Relaxed structures: TaGe2

In TaGe2 at 10 GPa, every Ge atom was replaced by Al, Si or As. Each began in the structure of TaGe2, and the atoms and the lattice relaxed at 10 GPa within its symmetry.

TaGe2 (P6222), at 10 GPa, relaxed in rVV10 (VASP):
{"group": "P6_222", "cell": {"a": 4.939, "c": 6.743}, "sites": [["Ge", "6i", 0.164, 0.3279, 0], ["Ta", "3c", 0, 0.5, "2/3"]]}

TaGe2 (P6222), at 10 GPa, relaxed in LAK (VASP):
{"group": "P6_222", "cell": {"a": 4.914, "c": 6.715}, "sites": [["Ge", "6i", 0.1628, 0.3256, 0], ["Ta", "3c", 0, 0.5, "2/3"]]}

TaGe2 (P6222), at 10 GPa, relaxed in MS-PBEl (VASP):
{"group": "P6_222", "cell": {"a": 4.847, "c": 6.665}, "sites": [["Ge", "6i", 0.1644, 0.3288, 0], ["Ta", "3c", 0, 0.5, "2/3"]]}

TaAl2 (P6222), at 10 GPa, relaxed in r2SCAN (our DFT code):
{"group": "P6_222", "cell": {"a": 4.873, "c": 6.816}, "sites": [["Al", "6i", 0.1704, 0.3408, 0], ["Ta", "3c", 0, 0.5, "2/3"]]}

TaAl2 (P6222), at 10 GPa, relaxed in PBEsol (our DFT code):
{"group": "P6_222", "cell": {"a": 4.854, "c": 6.809}, "sites": [["Al", "6i", 0.1708, 0.3417, 0], ["Ta", "3c", 0, 0.5, "2/3"]]}

TaAl2 (P6222), at 10 GPa, relaxed in rVV10 (VASP):
{"group": "P6_222", "cell": {"a": 4.902, "c": 6.871}, "sites": [["Al", "6i", 0.1703, 0.3406, 0], ["Ta", "3c", 0, 0.5, "2/3"]]}

TaAl2 (P6222), at 10 GPa, relaxed in MS-PBEl (VASP):
{"group": "P6_222", "cell": {"a": 4.87, "c": 6.836}, "sites": [["Al", "6i", 0.1708, 0.3417, 0], ["Ta", "3c", 0, 0.5, "2/3"]]}

TaAl2 (P6222), at 10 GPa, relaxed in HSE06 (our DFT code):
{"group": "P6_222", "cell": {"a": 4.894, "c": 6.789}, "sites": [["Al", "6i", 0.1713, 0.3427, 0], ["Ta", "3c", 0, 0.5, "2/3"]]}

TaSi2 (P6222), at 10 GPa, relaxed in r2SCAN (our DFT code):
{"group": "P6_222", "cell": {"a": 4.698, "c": 6.476}, "sites": [["Si", "6i", 0.1585, 0.3171, 0], ["Ta", "3c", 0, 0.5, "2/3"]]}

TaSi2 (P6222), at 10 GPa, relaxed in PBEsol (our DFT code):
{"group": "P6_222", "cell": {"a": 4.683, "c": 6.47}, "sites": [["Si", "6i", 0.1593, 0.3186, 0], ["Ta", "3c", 0, 0.5, "2/3"]]}

TaSi2 (P6222), at 10 GPa, relaxed in rVV10 (VASP):
{"group": "P6_222", "cell": {"a": 4.745, "c": 6.532}, "sites": [["Si", "6i", 0.1586, 0.3172, 0], ["Ta", "3c", 0, 0.5, "2/3"]]}

TaSi2 (P6222), at 10 GPa, relaxed in MS-PBEl (VASP):
{"group": "P6_222", "cell": {"a": 4.695, "c": 6.477}, "sites": [["Si", "6i", 0.159, 0.318, 0], ["Ta", "3c", 0, 0.5, "2/3"]]}

TaSi2 (P6222), at 10 GPa, relaxed in HSE06 (our DFT code):
{"group": "P6_222", "cell": {"a": 4.7, "c": 6.466}, "sites": [["Si", "6i", 0.1586, 0.3172, 0], ["Ta", "3c", 0, 0.5, "2/3"]]}

TaAs2 (P6222), at 10 GPa, relaxed in r2SCAN (our DFT code):
{"group": "P6_222", "cell": {"a": 4.779, "c": 7.178}, "sites": [["As", "6i", 0.1648, 0.3297, 0], ["Ta", "3c", 0, 0.5, "2/3"]]}

TaAs2 (P6222), at 10 GPa, relaxed in PBEsol (our DFT code):
{"group": "P6_222", "cell": {"a": 4.75, "c": 7.138}, "sites": [["As", "6i", 0.1651, 0.3302, 0], ["Ta", "3c", 0, 0.5, "2/3"]]}

TaAs2 (P6222), at 10 GPa, relaxed in rVV10 (VASP):
{"group": "P6_222", "cell": {"a": 4.872, "c": 7.271}, "sites": [["As", "6i", 0.1649, 0.3298, 0], ["Ta", "3c", 0, 0.5, "2/3"]]}

TaAs2 (P6222), at 10 GPa, relaxed in LAK (VASP):
{"group": "P6_222", "cell": {"a": 4.811, "c": 7.23}, "sites": [["As", "6i", 0.1642, 0.3284, 0], ["Ta", "3c", 0, 0.5, "2/3"]]}

TaAs2 (P6222), at 10 GPa, relaxed in MS-PBEl (VASP):
{"group": "P6_222", "cell": {"a": 4.75, "c": 7.181}, "sites": [["As", "6i", 0.1654, 0.3308, 0], ["Ta", "3c", 0, 0.5, "2/3"]]}

TaAs2 (P6222), at 10 GPa, relaxed in HSE06 (our DFT code):
{"group": "P6_222", "cell": {"a": 4.761, "c": 7.161}, "sites": [["As", "6i", 0.1645, 0.329, 0], ["Ta", "3c", 0, 0.5, "2/3"]]}
